Relaxed structures from a DFT study of Y on Ge's site in GeSe2 (I-42d)

They can include metastable forms and reference structures, such as a clean host or a free molecule. Learned potentials proposed many of the starting structures, and made any amorphous part.

A periodic cell (Ge15Se32Y, charge -1), relaxed in r2SCAN+rVV10:
48
Lattice="-11.5864 0 0 0 -11.5864 0 -5.7932 -5.7932 9.6418" pbc="T T T"
Y -11.579 -11.574 0.018
Ge -5.785 -11.579 0.028
Se -9.877 -9.85 1.249
Se -7.227 -7.258 1.186
Se -1.374 -7.24 1.24
Se -10.234 -4.375 1.233
Se -4.354 -4.328 1.171
Se -1.714 -1.711 1.22
Se -7.205 -1.448 1.249
Se -4.374 -10.154 1.289
Ge -11.402 -8.599 2.432
Ge -11.792 -2.986 2.402
Ge -5.787 -2.923 2.435
Ge -5.795 -8.662 2.453
Se -10.268 -13.065 3.459
Se -12.904 -10.111 3.518
Se -4.275 -7.238 3.578
Se -7.299 -4.351 3.567
Se -13.092 -4.457 3.743
Se -4.415 -13.113 3.76
Se -7.178 -10.059 3.769
Se -10.102 -7.127 3.768
Ge -14.397 -8.718 4.734
Ge -8.77 -2.858 4.697
Ge -8.659 -8.603 4.914
Ge -14.523 -2.984 4.905
Se -7.33 -12.964 5.859
Se -4.266 -10.189 5.891
Se -12.926 -7.276 5.89
Se -10.227 -4.273 5.888
Se -13.047 -13.093 6.046
Se -10.136 -10.076 6.063
Se -7.272 -7.118 6.141
Se -4.308 -4.472 6.153
Ge -14.465 -11.589 7.2
Ge -8.726 -11.603 7.196
Ge -14.388 -5.974 7.236
Ge -8.764 -5.591 7.223
Se -13.007 -15.994 8.397
Se -7.486 -15.665 8.395
Se -15.943 -13.026 8.362
Se -13.049 -10.153 8.448
Se -7.241 -10.181 8.365
Se -15.64 -7.483 8.439
Se -10.141 -7.154 8.393
Se -10.129 -13.046 8.451
Ge -11.584 -11.592 9.632
Ge -5.802 -11.604 9.596

A periodic cell (Ge15Se32Y, charge +1), relaxed in r2SCAN+rVV10:
48
Lattice="-11.5864 0 0 0 -11.5864 0 -5.7932 -5.7932 9.6418" pbc="T T T"
Ge -11.589 -5.791 0.046
Ge -5.759 -11.576 0.185
Ge -5.804 -5.805 0.179
Se -10.709 -10.797 0.928
Se -0.94 -0.76 0.893
Se -1.451 -7.299 1.202
Se -10.165 -4.27 1.191
Se -7.257 -7.282 1.344
Se -4.335 -10.134 1.404
Se -4.346 -4.347 1.356
Se -7.212 -1.417 1.386
Ge -11.517 -2.614 2.244
Ge -11.695 -8.938 2.283
Ge -5.813 -8.719 2.569
Ge -5.77 -2.871 2.553
Se -10.045 -7.578 3.327
Se -13.105 -4.01 3.341
Se -10.031 -12.913 3.557
Se -13.098 -10.242 3.649
Se -4.443 -12.946 3.828
Se -4.365 -7.278 3.767
Se -7.221 -4.302 3.759
Se -7.137 -10.233 3.861
Ge -14.397 -14.286 4.836
Ge -8.773 -8.886 4.843
Ge -8.82 -2.9 4.824
Ge -14.391 -8.69 4.884
Se -12.717 -7.225 5.717
Se -10.457 -4.367 5.699
Se -7.566 -7.031 5.934
Se -3.997 -4.548 5.945
Se -7.409 -13.035 6.063
Se -4.23 -10.181 6.089
Se -12.94 -13.087 6.23
Se -10.248 -10.086 6.223
Ge -14.034 -5.948 7.198
Ge -9.101 -5.608 7.194
Ge -8.782 -11.588 7.344
Ge -14.41 -11.587 7.36
Y -5.787 -5.794 7.795
Se -7.828 -15.716 8.446
Se -15.301 -7.436 8.434
Se -12.902 -15.936 8.525
Se -15.92 -13.029 8.506
Se -7.251 -10.159 8.482
Se -10.194 -7.222 8.536
Se -10.146 -13.029 8.615
Se -13.01 -10.148 8.605

A periodic cell (Ge15Se32Y, atomic moments summing to 0.7 μB), relaxed in r2SCAN+rVV10:
48
Lattice="-11.5864 0 0 0 -11.5864 0 -5.7932 -5.7932 9.6418" pbc="T T T"
Y -11.647 -11.55 0.588
Se -7.239 -7.261 1.056
Se -4.367 -4.373 1.079
Se -4.387 -10.162 1.22
Se -10.2 -4.366 1.227
Se -7.224 -1.461 1.18
Se -9.809 -9.666 1.285
Se -1.379 -7.183 1.256
Se -1.836 -2.006 1.271
Ge -5.806 -8.632 2.349
Ge -5.785 -2.941 2.328
Ge -11.371 -8.467 2.486
Ge -11.792 -3.15 2.506
Se -10.357 -13.103 3.503
Se -12.82 -10.073 3.536
Se -4.252 -7.24 3.472
Se -7.268 -4.334 3.532
Se -4.265 -13.186 3.595
Se -7.21 -9.979 3.694
Se -10.145 -7.01 3.885
Se -13.054 -4.614 3.877
Ge -2.894 -8.747 4.705
Ge -8.702 -2.832 4.7
Ge -8.632 -8.508 4.914
Ge -14.516 -3.086 4.931
Se -7.239 -12.935 5.811
Se -4.354 -10.238 5.815
Se -13.071 -13.108 6.003
Se -10.087 -10.051 6.011
Se -13.107 -7.313 6.005
Se -10.094 -4.23 5.989
Se -7.173 -7.13 6.161
Se -4.44 -4.413 6.169
Ge -14.512 -11.609 7.135
Ge -8.658 -11.549 7.141
Ge -14.587 -5.954 7.302
Ge -8.619 -5.596 7.288
Se -13.055 -16.027 8.345
Se -15.973 -13.04 8.331
Se -7.159 -10.142 8.326
Se -10.068 -13.017 8.357
Se -13.087 -10.157 8.352
Se -10.097 -7.142 8.361
Se -7.303 -15.747 8.527
Se -15.865 -7.372 8.614
Ge -11.598 -11.599 9.508
Ge -5.774 -11.599 9.592
Ge -11.594 -5.798 9.605

A periodic cell (Ge15Se32Y, atomic moments summing to 0.6 μB), relaxed in r2SCAN+rVV10:
48
Lattice="-11.5864 0 0 0 -11.5864 0 -5.7932 -5.7932 9.6418" pbc="T T T"
Ge -0.036 -5.798 0.01
Ge -5.817 -11.596 0.083
Ge -5.84 -5.825 0.115
Se -1.194 -0.999 0.817
Se -1.357 -7.379 1.188
Se -10.229 -4.299 1.176
Se -7.27 -1.477 1.238
Se -4.402 -10.182 1.34
Se -7.266 -7.31 1.3
Se -4.402 -4.372 1.313
Se -9.943 -10.251 1.562
Ge -11.682 -2.611 2.117
Ge -11.448 -8.733 2.467
Ge -5.811 -8.715 2.541
Ge -5.846 -2.897 2.491
Se -13.092 -4.106 3.363
Se -10.153 -12.964 3.49
Se -12.99 -10.203 3.538
Se -4.463 -12.991 3.721
Se -4.274 -7.297 3.655
Se -10.061 -7.234 3.655
Se -7.305 -4.334 3.672
Se -7.151 -10.145 3.873
Ge -2.894 -14.404 4.774
Ge -14.383 -8.777 4.793
Ge -8.888 -2.913 4.751
Ge -8.686 -8.684 4.932
Se -12.779 -7.304 5.751
Se -10.374 -4.418 5.802
Se -4.135 -4.545 5.942
Se -7.45 -13.041 5.974
Se -4.242 -10.208 6.028
Se -12.979 -13.109 6.065
Se -10.203 -10.085 6.119
Se -7.34 -7.149 6.141
Ge -14.192 -6.037 7.105
Ge -14.424 -11.663 7.248
Ge -8.882 -5.655 7.185
Ge -8.807 -11.603 7.282
Se -15.695 -7.311 8.274
Se -13.018 -16.004 8.402
Se -7.791 -15.626 8.428
Se -15.971 -13.065 8.433
Se -7.276 -10.181 8.427
Se -13.091 -10.21 8.54
Se -10.134 -7.197 8.507
Se -10.18 -13.05 8.557
Y -16.832 -16.47 8.759

A periodic cell (Ge15Se32Y, atomic moments summing to 0.6 μB), relaxed in r2SCAN+rVV10:
48
Lattice="-11.5864 0 0 0 -11.5864 0 -5.7932 -5.7932 9.6418" pbc="T T T"
Ge -11.503 -5.75 0.023
Ge -5.808 -5.827 0.007
Se -1.007 -1.429 0.773
Se -1.028 -7.645 0.958
Se -4.584 -10.175 1.164
Se -7.327 -7.249 1.162
Se -4.427 -4.325 1.204
Se -7.403 -1.498 1.206
Se -10.078 -4.475 1.359
Se -9.672 -10.144 1.606
Ge -11.597 -2.889 2.313
Ge -5.872 -8.645 2.416
Ge -5.879 -2.874 2.385
Ge -11.218 -8.787 2.58
Se -12.937 -10.233 3.408
Se -4.205 -7.265 3.382
Se -4.347 -13.028 3.532
Se -13.083 -4.342 3.507
Se -10.161 -13.05 3.571
Se -7.277 -4.311 3.637
Se -7.059 -10.043 3.905
Se -10.109 -7.189 3.927
Ge -2.802 -8.777 4.562
Ge -2.959 -2.939 4.737
Ge -8.779 -14.482 4.836
Ge -8.594 -8.641 5.029
Se -12.997 -7.315 5.768
Se -13.004 -13.174 5.946
Se -4.233 -10.118 5.904
Se -4.394 -4.489 5.921
Se -10.248 -4.372 5.94
Se -7.282 -13.044 6
Se -10.065 -10.125 6.162
Se -7.239 -7.166 6.272
Ge -14.283 -11.51 7.015
Ge -14.677 -6.262 7.094
Ge -8.678 -11.654 7.313
Ge -8.813 -5.701 7.305
Se -13.356 -16.14 8.236
Se -15.821 -12.819 8.288
Se -12.958 -10.142 8.371
Se -10.334 -7.192 8.392
Se -10.118 -13.094 8.53
Se -7.241 -10.179 8.519
Se -7.718 -15.805 8.672
Y -16.604 -15.546 8.805
Se -16.303 -6.847 8.985
Ge -11.822 -5.81 9.603

A periodic cell (Ge15Se32Y, charge -1), relaxed in r2SCAN+rVV10:
48
Lattice="-11.5864 0 0 0 -11.5864 0 -5.7932 -5.7932 9.6418" pbc="T T T"
Ge -5.768 -0.017 0.02
Y -11.499 -11.641 0.29
Se -7.219 -7.268 1.138
Se -4.328 -4.348 1.097
Se -1.373 -7.238 1.241
Se -10.239 -4.413 1.198
Se -1.77 -1.817 1.245
Se -7.195 -1.489 1.214
Se -4.361 -10.173 1.276
Se -9.815 -9.73 1.268
Ge -5.782 -8.659 2.414
Ge -11.818 -3.084 2.402
Ge -5.78 -2.985 2.381
Ge -11.388 -8.551 2.46
Se -10.313 -13.132 3.455
Se -12.868 -10.111 3.515
Se -4.243 -7.252 3.536
Se -7.322 -4.397 3.498
Se -4.42 -13.198 3.736
Se -7.172 -10.03 3.748
Se -10.128 -7.079 3.835
Se -13.074 -4.542 3.785
Ge -14.401 -8.738 4.725
Ge -8.732 -2.887 4.676
Ge -8.649 -8.574 4.913
Ge -14.53 -3.059 4.905
Se -7.288 -12.976 5.805
Se -4.287 -10.218 5.847
Se -12.961 -7.299 5.934
Se -13.059 -13.129 6.006
Se -10.121 -10.092 6.017
Se -10.142 -4.261 5.975
Se -7.216 -7.167 6.163
Se -4.345 -4.488 6.171
Ge -8.714 -11.631 7.136
Ge -14.479 -11.625 7.155
Ge -14.439 -5.995 7.263
Ge -8.653 -5.613 7.27
Se -15.962 -13.06 8.312
Se -7.25 -10.217 8.334
Se -13.025 -16.033 8.411
Se -10.14 -13.07 8.375
Se -13.067 -10.187 8.407
Se -10.109 -7.154 8.373
Se -7.33 -15.763 8.485
Se -15.693 -7.51 8.464
Ge -11.572 -11.614 9.576
Ge -5.806 -11.638 9.559

A periodic cell (Ge31Se64Y, charge -1), relaxed in r2SCAN+rVV10:
96
Lattice="0 -11.5864 -9.6418 -11.5864 0 -9.6418 11.5864 0 -9.6418" pbc="T T T"
Y 0.002 -11.577 -28.891
Se -1.34 -10.092 -25.388
Ge -2.854 -8.735 -24.159
Se -4.307 -10.158 -22.941
Se 1.474 -10.107 -22.913
Se -1.453 -7.269 -22.929
Ge 2.891 -11.566 -21.709
Se -7.186 -10.193 -20.552
Se -1.446 -10.154 -20.506
Se 4.315 -10.138 -20.466
Se -4.366 -7.235 -20.534
Se 1.459 -7.232 -20.517
Se -1.443 -4.386 -20.54
Ge -5.766 -11.578 -19.275
Ge 5.772 -11.583 -19.28
Ge -0.007 -5.818 -19.309
Ge 5.796 -5.789 -19.259
Se -7.255 -7.257 -18.166
Se -4.336 -4.314 -18.173
Se -4.349 -10.115 -18.068
Se 1.433 -10.138 -18.079
Se 7.207 -10.145 -18.052
Se -1.453 -7.271 -18.12
Se -9.919 -9.824 -18.037
Se 4.348 -7.227 -18.05
Se 1.376 -4.398 -18.032
Se -1.666 -1.749 -18.048
Ge -5.808 -8.651 -16.907
Ge -0.018 -8.695 -16.881
Ge 5.768 -8.698 -16.853
Ge -0.156 -3.005 -16.85
Ge -11.434 -8.573 -16.841
Se -4.34 -7.188 -15.762
Se -7.249 -4.385 -15.759
Se 1.339 -1.49 -15.753
Se -1.476 -10.106 -15.671
Se 4.32 -10.133 -15.652
Se 7.251 -7.28 -15.667
Se 4.331 -4.302 -15.678
Se -7.221 -10.05 -15.626
Se 1.427 -7.278 -15.646
Se -4.367 -1.526 -15.627
Se -10.158 -7.114 -15.473
Se -1.438 -4.465 -15.488
Ge -2.966 -8.661 -14.512
Ge -8.616 -2.909 -14.505
Ge 2.853 -2.847 -14.525
Ge 2.855 -8.728 -14.426
Ge -8.666 -8.611 -14.421
Ge -2.923 -2.967 -14.426
Se -4.454 -10.146 -13.44
Se -7.127 -1.423 -13.436
Se -1.525 -7.221 -13.306
Se 4.31 -7.245 -13.279
Se -10.057 -4.348 -13.295
Se 1.447 -4.312 -13.297
Se 7.276 -4.332 -13.278
Se -1.476 -1.474 -13.274
Se 4.307 -1.421 -13.31
Se 1.489 -10.225 -13.194
Se -7.192 -7.24 -13.172
Se -4.395 -4.335 -13.171
Ge -2.99 -11.438 -12.089
Ge 2.885 -5.763 -12.098
Ge 8.691 -5.82 -12.093
Ge -8.592 -0.133 -12.083
Ge -2.89 -0.018 -12.063
Ge -8.657 -5.774 -12.028
Ge -2.928 -5.804 -12.032
Se -1.723 -9.936 -10.894
Se 1.434 -7.197 -10.901
Se -1.461 -4.349 -10.87
Se 4.35 -4.344 -10.893
Se -9.858 -1.634 -10.886
Se 1.446 -1.429 -10.87
Se 7.191 -1.38 -10.916
Se -4.321 -7.246 -10.772
Se -7.265 -4.331 -10.766
Se -4.316 -1.442 -10.819
Ge 0.005 -5.763 -9.662
Ge 5.789 -5.786 -9.679
Ge 0.002 0.001 -9.65
Se 1.453 -4.308 -8.478
Se -1.381 -7.181 -8.383
Se -4.344 -4.352 -8.407
Se 4.352 -1.456 -8.429
Se -7.203 -1.428 -8.407
Se -1.429 -1.442 -8.431
Ge 5.805 -2.925 -7.265
Ge -5.767 -2.882 -7.213
Ge 0.02 -2.888 -7.232
Se -1.429 -4.303 -6
Se 1.474 -1.47 -6.024
Se -4.319 -1.446 -6.01
Ge -2.853 -2.849 -4.782
Se -1.486 -1.348 -3.557

A periodic cell (Ge31Se64Y, charge +1), relaxed in r2SCAN+rVV10:
96
Lattice="0 -11.5864 -9.6418 -11.5864 0 -9.6418 11.5864 0 -9.6418" pbc="T T T"
Se -1.615 -10.144 -25.152
Ge 2.849 -8.744 -24.151
Ge -2.984 -8.627 -23.963
Se 1.429 -10.135 -22.861
Se -4.36 -10.133 -22.76
Se -1.455 -7.216 -22.822
Ge 2.883 -11.56 -21.632
Ge -2.833 -5.746 -21.577
Se -7.193 -10.282 -20.456
Se 4.295 -10.07 -20.451
Se 1.495 -7.209 -20.482
Se -1.46 -10.152 -20.415
Se -4.293 -7.211 -20.44
Se -1.337 -4.281 -20.447
Ge -5.792 -5.79 -19.278
Ge 0.122 -5.724 -19.256
Ge -0.001 -11.582 -19.218
Ge 5.73 -11.486 -19.218
Se -7.264 -7.291 -18.191
Se -4.324 -4.286 -18.192
Se -10.7 -10.768 -18.066
Se -1.364 -7.134 -18.059
Se 1.551 -4.245 -18.057
Se -0.88 -0.813 -18.064
Se -4.343 -10.173 -18.044
Se 1.447 -10.125 -18.023
Se 7.158 -10.045 -17.983
Se 4.326 -7.18 -18.044
Ge 11.408 -8.85 -16.857
Ge -5.863 -8.734 -16.942
Ge -0.001 -8.661 -16.857
Ge 0.18 -2.73 -16.853
Ge 5.73 -8.604 -16.777
Ge 5.853 -2.976 -16.779
Se -7.397 -10.18 -15.833
Se -10.201 -7.408 -15.832
Se -4.442 -7.21 -15.822
Se -7.149 -4.371 -15.827
Se -1.389 -4.176 -15.84
Se -4.195 -1.395 -15.826
Se -1.499 -10.058 -15.69
Se 4.287 -10.076 -15.599
Se 1.379 -7.246 -15.525
Se 7.162 -7.183 -15.522
Se 4.418 -4.396 -15.526
Se 1.612 -1.435 -15.502
Ge -3.003 -8.596 -14.562
Ge -8.582 -2.979 -14.564
Ge -2.848 -2.836 -14.514
Ge 2.858 -8.663 -14.366
Ge 8.723 -2.913 -14.368
Ge 2.983 -2.954 -14.319
Se -4.589 -10.045 -13.559
Se -6.997 -1.529 -13.561
Se -7.249 -7.31 -13.351
Se -1.554 -7.124 -13.405
Se -10.031 -4.454 -13.409
Se -4.333 -4.264 -13.341
Se 1.619 -10.455 -13.247
Se 1.452 -4.366 -13.178
Se -1.431 -1.448 -13.219
Se 4.285 -7.326 -13.065
Se 7.297 -4.25 -13.065
Se 4.363 -1.445 -13.122
Ge -3.222 -11.268 -12.087
Ge -8.624 -5.831 -12.102
Ge -2.963 -5.75 -12.096
Ge -8.366 -0.307 -12.09
Ge -2.883 -0.023 -11.987
Ge 2.83 -5.835 -11.93
Se -4.379 -7.224 -10.89
Se -7.211 -4.358 -10.889
Se -1.99 -9.775 -10.83
Se 1.335 -7.3 -10.798
Se -1.498 -4.37 -10.834
Se 4.29 -4.37 -10.793
Se -9.594 -1.804 -10.832
Se -4.299 -1.513 -10.808
Se 1.456 -1.427 -10.775
Se 7.187 -1.294 -10.818
Ge -5.793 -5.79 -9.651
Ge -0.122 -5.856 -9.608
Ge -5.732 -0.092 -9.578
Se -1.555 -7.329 -8.408
Se -4.326 -4.394 -8.407
Se 1.361 -4.44 -8.415
Se -1.449 -1.451 -8.38
Se 4.343 -1.405 -8.398
Se -7.161 -1.53 -8.34
Ge 5.863 -2.845 -7.297
Ge -0.004 -2.917 -7.212
Se -4.296 -1.501 -5.957
Se 1.492 -1.52 -6.042
Se -1.39 -4.332 -5.889
Se -1.625 -1.12 -3.607
Y -0.001 0.001 -1.495

A periodic cell (Ge31Se64Y, atomic moments summing to 0.7 μB), relaxed in r2SCAN+rVV10:
96
Lattice="0 -11.5864 -9.6418 -11.5864 0 -9.6418 11.5864 0 -9.6418" pbc="T T T"
Y -0.003 -11.563 -28.455
Se -1.226 -10.062 -25.384
Ge -2.843 -8.76 -24.162
Se -4.303 -10.191 -22.967
Se 1.506 -10.06 -22.882
Se -1.445 -7.292 -22.931
Ge 2.908 -11.538 -21.682
Ge 2.934 -5.736 -21.601
Se -7.18 -10.129 -20.538
Se -1.446 -10.145 -20.512
Se -4.369 -7.241 -20.548
Se 1.465 -7.23 -20.492
Se -1.441 -4.406 -20.548
Se 4.345 -10.132 -20.427
Ge 0.007 -11.57 -19.29
Ge -5.774 -11.532 -19.262
Ge -0.029 -5.841 -19.29
Ge 5.798 -5.776 -19.188
Se -4.337 -10.089 -18.053
Se 1.425 -10.12 -18.069
Se -1.475 -7.282 -18.098
Se -7.233 -7.208 -18.133
Se -4.33 -4.338 -18.138
Se 7.209 -10.17 -18.013
Se -9.797 -9.68 -17.982
Se 4.344 -7.223 -17.998
Se 1.344 -4.411 -18.003
Se -1.77 -1.886 -17.984
Ge -0.03 -8.696 -16.854
Ge -5.779 -8.616 -16.892
Ge -5.788 -2.937 -16.892
Ge 5.76 -8.712 -16.828
Ge -11.356 -8.459 -16.772
Ge -0.209 -3.104 -16.775
Se 7.28 -7.304 -15.675
Se -4.343 -7.19 -15.669
Se -7.23 -4.36 -15.672
Se 4.314 -4.258 -15.679
Se 1.243 -1.502 -15.738
Se -1.479 -10.112 -15.634
Se 4.314 -10.139 -15.617
Se -7.222 -10.012 -15.616
Se 1.414 -7.263 -15.639
Se -4.353 -1.547 -15.605
Se -10.087 -7.008 -15.4
Se -1.483 -4.552 -15.402
Ge 2.856 -2.804 -14.516
Ge -2.949 -8.676 -14.441
Ge 2.844 -8.711 -14.418
Ge -8.628 -8.552 -14.363
Ge -2.939 -3.008 -14.361
Ge -8.618 -2.872 -14.439
Se -4.408 -10.15 -13.316
Se 4.312 -7.223 -13.294
Se 1.457 -4.266 -13.279
Se 7.283 -4.335 -13.297
Se -7.167 -1.393 -13.311
Se 4.315 -1.367 -13.327
Se -1.512 -7.278 -13.177
Se -10.061 -4.271 -13.182
Se -1.49 -1.497 -13.237
Se 1.465 -10.158 -13.15
Se -7.164 -7.189 -13.1
Se -4.405 -4.363 -13.092
Ge 8.688 -5.83 -12.112
Ge 2.909 -5.731 -12.105
Ge -2.927 -11.486 -12.005
Ge -8.652 -0.061 -12.001
Ge -2.896 -0.02 -12.04
Ge -2.92 -5.818 -11.947
Se 1.451 -7.154 -10.897
Se 4.376 -4.317 -10.899
Se 1.456 -1.411 -10.87
Se 7.193 -1.418 -10.898
Se -1.456 -4.323 -10.833
Se -4.335 -1.425 -10.788
Se -1.634 -10.035 -10.744
Se -4.316 -7.248 -10.679
Se -7.26 -4.309 -10.683
Se -9.954 -1.505 -10.741
Ge 5.804 -5.775 -9.693
Ge 0.044 -5.713 -9.639
Ge 5.787 -0.021 -9.617
Se 1.491 -4.268 -8.451
Se -1.323 -7.146 -8.351
Se -4.336 -4.327 -8.359
Se 4.35 -1.461 -8.404
Se -7.197 -1.377 -8.368
Se -1.409 -1.43 -8.421
Ge 0.048 -2.854 -7.208
Ge -5.755 -2.844 -7.185
Se -1.401 -4.286 -5.996
Se -4.309 -1.416 -5.973
Se 1.494 -1.437 -5.986
Ge -2.836 -2.842 -4.775
Se -1.457 -1.388 -3.514

A periodic cell (Ge15Se32Y, charge +1), relaxed in r2SCAN+rVV10:
48
Lattice="-11.5864 0 0 0 -11.5864 0 -5.7932 -5.7932 9.6418" pbc="T T T"
Y -1.478 -10.852 0.985
Se -4.303 -4.365 1.031
Se -1.636 -1.945 1.006
Se -10.187 -4.446 1.115
Se -7.214 -1.484 1.148
Se -7.153 -7.291 1.159
Se -1.361 -7.343 1.176
Se -10.13 -10.667 1.366
Se -4.375 -10.217 1.363
Ge -11.71 -3.08 2.335
Ge -5.753 -2.974 2.302
Ge -11.311 -8.506 2.389
Ge -5.726 -8.582 2.503
Se -7.234 -4.428 3.438
Se -10.242 -13.2 3.492
Se -4.373 -13.152 3.608
Se -4.211 -7.155 3.619
Se -9.919 -7.105 3.644
Se -7.137 -10.058 3.697
Se -13.036 -4.553 3.668
Se -12.738 -9.925 3.76
Ge -8.706 -2.994 4.625
Ge -2.89 -3.02 4.739
Ge -14.484 -8.609 4.942
Ge -8.573 -8.638 4.941
Se -7.311 -12.993 5.702
Se -10.15 -4.518 5.728
Se -13.039 -13.102 5.901
Se -4.307 -10.215 5.95
Se -10.102 -10.076 6.044
Se -7.141 -7.207 6.149
Se -4.355 -4.315 6.069
Se -13.174 -7.288 6.402
Ge -8.705 -11.695 7.091
Ge -14.461 -11.702 7.167
Ge -8.637 -5.643 7.161
Ge -14.516 -5.575 7.446
Se -7.355 -15.6 8.146
Se -15.94 -13.163 8.327
Se -7.22 -10.277 8.265
Se -12.837 -15.801 8.417
Se -10.085 -13.141 8.367
Se -13.042 -10.25 8.383
Se -9.983 -7.125 8.475
Se -16.107 -6.33 9.138
Ge -11.526 -11.655 9.536
Ge -5.766 -11.67 9.483
Ge -11.568 -5.811 9.627

A periodic cell (Ge15Se32Y, charge +1), relaxed in r2SCAN+rVV10:
48
Lattice="-11.5864 0 0 0 -11.5864 0 -5.7932 -5.7932 9.6418" pbc="T T T"
Y -11.774 -11.594 0.686
Se -4.38 -4.442 1.023
Se -4.366 -10.024 1.077
Se -7.322 -7.241 1.077
Se -9.945 -9.739 1.214
Se -10.22 -4.286 1.232
Se -7.164 -1.364 1.218
Se -1.431 -7.133 1.253
Se -2.038 -2.186 1.472
Ge -5.697 -2.89 2.199
Ge -5.86 -8.641 2.302
Ge -11.429 -8.468 2.442
Ge -11.735 -3.264 2.704
Se -3.655 -13.209 3.209
Se -10.362 -13.094 3.538
Se -12.869 -10.065 3.515
Se -4.349 -7.262 3.503
Se -7.254 -10.001 3.631
Se -7.084 -4.186 3.594
Se -10.169 -7.034 3.833
Se -12.947 -4.745 4.061
Ge -3.001 -8.802 4.681
Ge -8.63 -14.352 4.759
Ge -8.638 -8.514 4.857
Ge -14.317 -3.151 5.072
Se -4.418 -10.416 5.691
Se -7.206 -12.868 5.884
Se -10.094 -10.017 6.003
Se -13.221 -7.406 6.03
Se -10.022 -4.209 5.979
Se -12.996 -13.075 6.103
Se -7.164 -7.109 6.051
Se -4.431 -4.358 6.144
Ge -14.543 -11.597 7.145
Ge -8.652 -11.451 7.181
Ge -14.67 -5.998 7.334
Ge -8.585 -5.631 7.268
Se -13.129 -16.047 8.335
Se -10.122 -7.149 8.325
Se -15.972 -13.017 8.386
Se -10.056 -12.959 8.355
Se -13.123 -10.131 8.353
Se -7.114 -10.045 8.351
Se -7.266 -15.831 8.543
Se -16.004 -7.35 8.653
Ge -11.563 -17.319 9.545
Ge -11.68 -11.627 9.492
Ge -5.799 -11.571 9.614

A periodic cell (Ge15Se32Y, charge +1), relaxed in HSE06:
48
Lattice="-11.5864 0 0 0 -11.5864 0 -5.7932 -5.7932 9.6418" pbc="T T T"
Ge -11.599 -5.795 0.047
Ge -5.768 -11.579 0.178
Ge -5.801 -5.8 0.185
Se -0.917 -0.782 0.921
Se -10.725 -10.786 0.953
Se -1.439 -7.304 1.21
Se -10.181 -4.275 1.188
Se -4.345 -10.153 1.405
Se -7.231 -7.281 1.357
Se -4.361 -4.341 1.365
Se -7.208 -1.415 1.387
Ge -11.508 -2.618 2.247
Ge -11.7 -8.94 2.29
Ge -5.8 -8.724 2.572
Ge -5.783 -2.871 2.557
Se -10.049 -7.584 3.314
Se -13.101 -3.992 3.333
Se -10.049 -12.917 3.563
Se -13.098 -10.235 3.649
Se -4.447 -12.956 3.821
Se -4.347 -7.292 3.764
Se -7.238 -4.289 3.757
Se -7.138 -10.22 3.852
Ge -8.819 -14.472 4.83
Ge -14.412 -14.296 4.831
Ge -8.766 -8.871 4.833
Ge -14.388 -8.697 4.89
Se -12.72 -7.235 5.715
Se -10.443 -4.354 5.701
Se -7.589 -7.021 5.944
Se -3.972 -4.555 5.964
Se -7.416 -13.029 6.07
Se -4.216 -10.18 6.095
Se -12.958 -13.077 6.198
Se -10.221 -10.099 6.194
Ge -14.026 -5.965 7.202
Ge -9.101 -5.592 7.196
Ge -8.783 -11.594 7.345
Ge -14.408 -11.59 7.358
Y -5.785 -5.796 7.798
Se -7.809 -15.724 8.435
Se -15.316 -7.427 8.425
Se -12.896 -15.946 8.505
Se -15.916 -13.011 8.513
Se -7.258 -10.171 8.481
Se -10.211 -7.203 8.513
Se -10.148 -13.019 8.621
Se -13.014 -10.161 8.607

A periodic cell (Ge15Se32Y, net moment 1 μB), relaxed in HSE06:
48
Lattice="-11.5864 0 0 0 -11.5864 0 -5.7932 -5.7932 9.6418" pbc="T T T"
Y -11.712 -11.572 0.496
Se -7.234 -7.276 1.092
Se -4.378 -4.393 1.073
Se -4.405 -10.131 1.202
Se -1.375 -7.175 1.249
Se -10.229 -4.325 1.207
Se -7.197 -1.436 1.196
Se -9.894 -9.75 1.265
Se -1.881 -2.017 1.351
Ge -5.753 -2.922 2.293
Ge -5.806 -8.642 2.379
Ge -11.394 -8.487 2.459
Ge -11.784 -3.169 2.551
Se -4.074 -13.211 3.454
Se -10.349 -13.127 3.51
Se -12.844 -10.045 3.542
Se -4.261 -7.258 3.506
Se -7.197 -4.26 3.579
Se -7.209 -9.981 3.71
Se -10.142 -7.041 3.832
Se -13.006 -4.631 3.924
Ge -8.702 -14.404 4.72
Ge -2.898 -8.754 4.723
Ge -8.647 -8.522 4.892
Ge -14.447 -3.092 4.948
Se -7.266 -12.914 5.828
Se -4.34 -10.268 5.813
Se -13.056 -13.095 6.018
Se -10.084 -10.041 6.015
Se -13.118 -7.329 6.018
Se -10.098 -4.24 5.952
Se -7.226 -7.129 6.148
Se -4.391 -4.397 6.148
Ge -14.514 -11.613 7.144
Ge -8.666 -11.523 7.155
Ge -14.568 -5.949 7.303
Ge -8.653 -5.597 7.267
Se -7.161 -10.142 8.339
Se -13.071 -16.013 8.35
Se -15.958 -13.022 8.36
Se -10.062 -12.99 8.369
Se -13.084 -10.192 8.368
Se -10.116 -7.117 8.372
Se -7.34 -15.754 8.493
Se -15.881 -7.343 8.583
Ge -11.611 -11.626 9.53
Ge -5.783 -11.593 9.594
Ge -11.602 -5.768 9.6
